NbWS2Se2 (P2/m)

This crystal was modelled from VPtS2Se2 (P2/m; itself made from PtSe2 by substitution) by replacing V by Nb, then replacing Pt by W.

Method
r2SCAN+D3(BJ): meta-GGA DFT (VASP), gave the structure
PBE+D3(BJ): plane-wave DFT (VASP), relaxed for itself

Computing times, on virtual CPUs of a shared server
Method | k-points | One run
r2SCAN+D3(BJ) (VASP) | 7×11×7 | not given
r2SCAN+D3(BJ) (GPAW) | 7×11×7 | 3.3 min on 8 CPUs
PBE+D3(BJ) (VASP) | 7×11×7 | not given
r2SCAN (VASP) | 7×11×7 | not given
One run is the wall time to compute the 6-atom cell from scratch, at fixed geometry with those k-points, plus any analysis of its bands, orbitals and charges, which differs between methods.

A machine-learned potential finds that this structure, once disturbed, distorts and gains at least 25 meV per atom. The density of states is a broadened average over interpolated bands, and can be 20% or more from the value at the Fermi level itself. The formation energy's elemental references include the S8 molecule.

Structure
The crystal is monoclinic (P2/m). Its primitive cell in JSON:
{"lattice_angstrom": [[6.1492, 0.0, 0.0723], [0.0, 3.3515, 0.0], [0.1136, 0.0, 5.7732]], "species": ["S", "S", "Nb", "Se", "Se", "W"], "fractional": [[0.2459, 0.5, 0.8209], [0.7541, 0.5, 0.1791], [0.0, 0.0, 0.0], [0.7264, 0.0, 0.6708], [0.2736, 0.0, 0.3292], [0.0, 0.5, 0.5]]}

Properties
Property | r2SCAN+D3(BJ) | PBE+D3(BJ)
Formation energy (eV/atom) | −0.797 | −0.734
Volume per atom (Å³) | 19.83 | 18.94
Density of states at E_F (states/eV per atom) | 0.51 | 0.50

It has no band gap in r2SCAN+D3(BJ), and the states at the Fermi level are mainly W d and Nb d. The tight-binding model GFN1-xTB disagrees on the volume per atom, giving 16.33 Å³.